Trigonal CsNa2Sb from first principles

This crystal was derived from CsNa2As (Pmmn; itself a constructed crystal) by relaxing it anew from a structure of space group R-3m, then replacing As by Sb.

Method
We optimised the atoms and lattice with plane-wave PBEsol in VASP, keeping the symmetry. We then ran rMGGAC (VASP) on the result. For comparison we relaxed it with the hybrid HSE06 (VASP) and the machine-learned potential PET-OMat-S.

Computing times, on virtual CPUs of a shared AMD EPYC server
Method | k-points | One run
PBEsol (VASP) | 7×7×7 | 50 s on 1 CPU
rMGGAC (VASP) | 7×7×7 | 3.7 min on 2 CPUs
HSEsol (VASP) | 3×3×3 | 2.2 min on 2 CPUs
HSE06 (VASP) | 3×3×3 | 2 min on 2 CPUs
PET-OMat-S | n/a | under 1 s on 1 CPU
One run is the wall time to compute the 4-atom cell from scratch, at fixed geometry with those k-points, plus any analysis of its bands, orbitals and charges, which differs between methods. Semilocal runs correct the energies, forces and stresses of HSEsol (VASP) and HSE06 (VASP) for a coarse k-mesh, and a single run's time leaves them out.

Spin-orbit coupling is left out of the properties listed below, though the crystal holds Sb. rMGGAC is the meta-GGA MGGAC with a revised correlation, which also depends on the kinetic energy density. The HSE06 k-mesh is coarse, which can put its gap about 0.1 eV off.

Structure
The crystal is trigonal (R-3m). Its primitive cell in POSCAR format:
CsNa2Sb
1.0
2.6662 4.6181 0
-2.6662 4.6181 0
0 -3.0787 6.057
Na Sb Cs
2 1 1
Direct
0.2025 0.2025 0.6075
0.7975 0.7975 0.3925
0.5 0.5 0.5
0 0 0

Properties
Band gap (eV): PBEsol gives 0.38, HSE06 gives 0.85, rMGGAC gives 1.37
Formation energy (eV/atom): PBEsol gives −0.400, HSE06 gives −0.473, PET-OMat-S gives −0.403
Volume per atom (Å³): PBEsol gives 37.29, HSE06 gives 39.29, PET-OMat-S gives 40.48
Bulk modulus (GPa): PBEsol gives 11, PET-OMat-S gives 10
Harmonic-mean electron mass (m_e): PBEsol gives 0.088, HSE06 gives 0.143, rMGGAC gives 0.245
Harmonic-mean hole mass (m_e): PBEsol gives 0.21, HSE06 gives 0.31, rMGGAC gives 0.45
Shear modulus (GPa): PBEsol gives 9, PET-OMat-S gives 7
Debye temperature from elasticity (K): PBEsol gives 162, PET-OMat-S gives 147
Highest TO phonon at Γ (cm⁻¹): PBEsol gives 177, PET-OMat-S gives 172

In PBEsol the gap is direct; the valence edge is mainly Sb p; the conduction edge is mainly Sb s, Na s and Cs s.

Stability
At 0 K, PBEsol finds no imaginary vibration at the zone centre.